Relaxed structures: CrMn2C

One point defect at a time was put into CrMn2C: C vacancy; Mn vacancy; O interstitial. The perfect cell has 24 atoms. Its lattice was held, and the atoms relaxed.

CrMn2C (Cmcm), relaxed in r2SCAN:
{"group": "Cmcm", "cell": {"a": 2.678, "b": 8.227, "c": 6.582}, "sites": [["C", "4c", 0, 0.2371, 0.75], ["Cr", "4c", 0, 0.0761, 0.25], ["Mn", "8f", 0, 0.3618, 0.0642]]}

A neutral C vacancy in CrMn2C (Cmcm), 24-atom cell, relaxed in r2SCAN:
{"group": "Amm2", "cell": {"a": 6.582, "b": 8.034, "c": 8.227}, "sites": [["C", "2b", 0.5, 0, 0.5704], ["C", "4d", 0, 0.1735, 0.5972], ["C", "4e", 0.5, 0.1665, 0.0681], ["Cr", "2a", 0, 0, 0.4065], ["Cr", "2b", 0.5, 0, 0.2584], ["Cr", "4d", 0, 0.1643, 0.9074], ["Cr", "4e", 0.5, 0.1687, 0.7575], ["Mn", "4c", 0.1877, 0, 0.6936], ["Mn", "4c", 0.3071, 0, 0.9732], ["Mn", "8f", 0.1913, 0.1652, 0.1952], ["Mn", "8f", 0.3107, 0.1663, 0.4731]]}

A neutral C vacancy in CrMn2C (Cmcm), 24-atom cell, relaxed in PBEsol:
{"group": "Amm2", "cell": {"a": 6.593, "b": 7.973, "c": 8.196}, "sites": [["C", "2b", 0.5, 0, 0.57], ["C", "4d", 0, 0.1729, 0.5972], ["C", "4e", 0.5, 0.1665, 0.0681], ["Cr", "2a", 0, 0, 0.4086], ["Cr", "2b", 0.5, 0, 0.2572], ["Cr", "4d", 0, 0.1643, 0.9091], ["Cr", "4e", 0.5, 0.1683, 0.7562], ["Mn", "4c", 0.1861, 0, 0.6942], ["Mn", "4c", 0.3087, 0, 0.9726], ["Mn", "8f", 0.1894, 0.1644, 0.1954], ["Mn", "8f", 0.3119, 0.1665, 0.4727]]}

A neutral Mn vacancy in CrMn2C (Cmcm), 24-atom cell, relaxed in r2SCAN:
23
Lattice="4.017 4.1136 0 -4.017 4.1136 0 0 0 6.5818" pbc="T T T"
Mn 0.054 2.941 0.443
Mn 2.624 2.941 0.443
Cr 0.008 0.522 1.585
C -1.351 2.215 1.589
Cr -1.347 4.635 1.585
Cr 1.339 4.817 1.644
C 0.012 6.329 1.589
C 1.339 2.064 1.681
Mn -2.678 2.96 2.824
Mn -0.002 2.966 2.885
Mn 2.68 2.966 2.885
Mn -0.011 5.249 3.718
Mn 2.689 5.249 3.718
Mn -2.678 5.255 3.676
C -0.004 1.972 4.925
Cr 1.339 3.504 4.94
C -1.335 6.086 4.925
C 1.339 6.065 4.926
Cr -1.362 3.519 5.029
Cr 0.023 7.633 5.029
Mn -2.678 5.25 6.108
Mn 0.007 5.303 6.203
Mn 2.671 5.303 6.203

A neutral Mn vacancy in CrMn2C (Cmcm), 24-atom cell, relaxed in PBEsol:
23
Lattice="3.9864 4.0982 0 -3.9864 4.0982 0 0 0 6.593" pbc="T T T"
Mn 0.062 2.939 0.448
Mn 2.595 2.939 0.448
Cr 0.007 0.538 1.595
C -1.347 2.223 1.567
Cr -1.336 4.637 1.595
C 0.018 6.321 1.567
C 1.329 2.066 1.7
Cr 1.329 4.804 1.659
Mn -2.658 2.945 2.832
Mn -0.011 2.953 2.888
Mn 2.669 2.953 2.888
Mn -2.658 5.231 3.687
Mn -0.009 5.22 3.732
Mn 2.667 5.22 3.732
C -0.005 1.957 4.936
C 1.329 6.034 4.932
C -1.324 6.055 4.936
Cr -1.348 3.489 5.026
Cr 1.329 3.48 4.951
Cr 0.019 7.587 5.026
Mn -2.658 5.234 6.114
Mn 0.005 5.281 6.215
Mn 2.653 5.281 6.215

A neutral O interstitial in CrMn2C (Cmcm), 24-atom cell, relaxed in r2SCAN:
25
Lattice="4.017 4.1136 0 -4.017 4.1136 0 0 0 6.5818" pbc="T T T"
Mn 0.055 3.076 0.48
Mn 2.706 3.076 0.48
Mn -2.636 3.17 0.586
C 1.381 2.176 1.621
Cr 1.381 4.874 1.607
Cr 0.027 0.722 1.691
C -1.3 2.271 1.69
Cr -1.282 4.835 1.691
C 0.045 6.385 1.69
Mn 0.051 3.042 2.877
Mn 2.71 3.042 2.877
Mn -2.636 3.088 2.917
C 1.381 4.31 3.397
Mn -1.142 1.23 3.697
Mn -0.113 5.344 3.697
Mn -2.636 5.293 3.776
C 0.055 2.032 4.997
Cr -1.299 3.54 4.977
C -1.31 6.145 4.997
Cr 0.043 7.654 4.977
Cr 1.381 3.517 5.101
O 1.381 6.407 5.592
Mn -2.636 5.349 6.224
Mn -0.018 5.267 6.187
Mn 2.779 5.267 6.187

A neutral O interstitial in CrMn2C (Cmcm), 24-atom cell, relaxed in PBEsol:
25
Lattice="3.9864 4.0982 0 -3.9864 4.0982 0 0 0 6.593" pbc="T T T"
Mn 0.046 3.067 0.479
Mn 2.694 3.067 0.479
Mn -2.616 3.139 0.575
C 1.37 2.184 1.611
Cr 1.37 4.858 1.615
Cr 0.029 0.728 1.7
C -1.291 2.269 1.701
Cr -1.275 4.827 1.7
C 0.045 6.367 1.701
Mn 0.052 3.034 2.877
Mn 2.689 3.034 2.877
Mn -2.616 3.079 2.917
C 1.37 4.284 3.404
Mn -1.144 1.234 3.714
Mn -0.102 5.332 3.714
Mn -2.616 5.27 3.788
C 0.057 2.011 5.014
Cr -1.287 3.515 4.978
C -1.303 6.109 5.014
Cr 0.041 7.614 4.978
Cr 1.37 3.493 5.104
O 1.37 6.388 5.581
Mn -2.616 5.321 6.238
Mn -0.002 5.255 6.198
Mn 2.742 5.255 6.198
